Relaxed structures: CsAlS2

A uniaxial stress strained CsAlS2 along [010]. Positive strain is tensile. The atoms and the rest of the lattice relaxed, so that the only stress is the imposed one.

CsAlS2 (C2/c), relaxed in rev-vdW-DF2 (CP2K):
{"group": "C2/c", "cell": {"a": 7.509, "b": 12.195, "c": 5.813, "beta": 112.52}, "sites": [["Al", "4e", 0, 0.4966, 0.25], ["Cs", "4e", 0, 0.1456, 0.75], ["S", "8f", 0.1795, 0.4004, 0.5941]]}

CsAlS2 (C2/c), +0.8% uniaxial strain along [010], relaxed in r2SCAN (our DFT code):
{"group": "C2/c", "cell": {"a": 7.515, "b": 12.495, "c": 5.788, "beta": 112.25}, "sites": [["Al", "4e", 0, 0.4975, 0.25], ["Cs", "4e", 0, 0.147, 0.75], ["S", "8f", 0.1776, 0.403, 0.5916]]}

CsAlS2 (C2/c), +0.8% uniaxial strain along [010], relaxed in PBEsol (our DFT code):
{"group": "C2/c", "cell": {"a": 7.412, "b": 12.228, "c": 5.761, "beta": 112.45}, "sites": [["Al", "4e", 0, 0.4971, 0.25], ["Cs", "4e", 0, 0.1453, 0.75], ["S", "8f", 0.1817, 0.4006, 0.5943]]}

CsAlS2 (C2/c), +0.8% uniaxial strain along [010], relaxed in rev-vdW-DF2 (CP2K):
{"group": "C2/c", "cell": {"a": 7.482, "b": 12.291, "c": 5.811, "beta": 112.54}, "sites": [["Al", "4e", 0, 0.4968, 0.25], ["Cs", "4e", 0, 0.1462, 0.75], ["S", "8f", 0.1798, 0.4009, 0.5939]]}

CsAlS2 (C2/c), +1.6% uniaxial strain along [010], relaxed in r2SCAN (our DFT code):
{"group": "C2/c", "cell": {"a": 7.49, "b": 12.595, "c": 5.787, "beta": 112.28}, "sites": [["Al", "4e", 0, 0.4976, 0.25], ["Cs", "4e", 0, 0.1474, 0.75], ["S", "8f", 0.1779, 0.4036, 0.5915]]}

CsAlS2 (C2/c), +1.6% uniaxial strain along [010], relaxed in PBEsol (our DFT code):
{"group": "C2/c", "cell": {"a": 7.387, "b": 12.325, "c": 5.759, "beta": 112.48}, "sites": [["Al", "4e", 0, 0.4972, 0.25], ["Cs", "4e", 0, 0.1457, 0.75], ["S", "8f", 0.1819, 0.4011, 0.5942]]}

CsAlS2 (C2/c), +1.6% uniaxial strain along [010], relaxed in rev-vdW-DF2 (CP2K):
{"group": "C2/c", "cell": {"a": 7.455, "b": 12.389, "c": 5.81, "beta": 112.57}, "sites": [["Al", "4e", 0, 0.4969, 0.25], ["Cs", "4e", 0, 0.1468, 0.75], ["S", "8f", 0.18, 0.4014, 0.5938]]}

CsAlS2 (C2/c), +2.4% uniaxial strain along [010], relaxed in r2SCAN (our DFT code):
{"group": "C2/c", "cell": {"a": 7.466, "b": 12.694, "c": 5.785, "beta": 112.31}, "sites": [["Al", "4e", 0, 0.4977, 0.25], ["Cs", "4e", 0, 0.1477, 0.75], ["S", "8f", 0.1782, 0.4041, 0.5914]]}

CsAlS2 (C2/c), +2.4% uniaxial strain along [010], relaxed in PBEsol (our DFT code):
{"group": "C2/c", "cell": {"a": 7.363, "b": 12.422, "c": 5.758, "beta": 112.51}, "sites": [["Al", "4e", 0, 0.4973, 0.25], ["Cs", "4e", 0, 0.146, 0.75], ["S", "8f", 0.1822, 0.4016, 0.5941]]}

CsAlS2 (C2/c), +2.4% uniaxial strain along [010], relaxed in rev-vdW-DF2 (CP2K):
{"group": "C2/c", "cell": {"a": 7.43, "b": 12.486, "c": 5.809, "beta": 112.6}, "sites": [["Al", "4e", 0, 0.497, 0.25], ["Cs", "4e", 0, 0.1474, 0.75], ["S", "8f", 0.1803, 0.4019, 0.5936]]}

CsAlS2 (C2/c), +2.4% uniaxial strain along [010], other dimensions held, relaxed in r2SCAN (our DFT code):
{"group": "C2/c", "cell": {"a": 7.541, "b": 12.694, "c": 5.789, "beta": 112.22}, "sites": [["Al", "4e", 0, 0.4977, 0.25], ["Cs", "4e", 0, 0.1472, 0.75], ["S", "8f", 0.1769, 0.4044, 0.5913]]}

CsAlS2 (C2/c), +2.4% uniaxial strain along [010], other dimensions held, relaxed in PBEsol (our DFT code):
{"group": "C2/c", "cell": {"a": 7.438, "b": 12.422, "c": 5.763, "beta": 112.43}, "sites": [["Al", "4e", 0, 0.4973, 0.25], ["Cs", "4e", 0, 0.1456, 0.75], ["S", "8f", 0.1809, 0.4019, 0.5939]]}

CsAlS2 (C2/c), +2.4% uniaxial strain along [010], other dimensions held, relaxed in rev-vdW-DF2 (CP2K):
{"group": "C2/c", "cell": {"a": 7.509, "b": 12.486, "c": 5.813, "beta": 112.52}, "sites": [["Al", "4e", 0, 0.497, 0.25], ["Cs", "4e", 0, 0.1469, 0.75], ["S", "8f", 0.179, 0.4022, 0.5936]]}
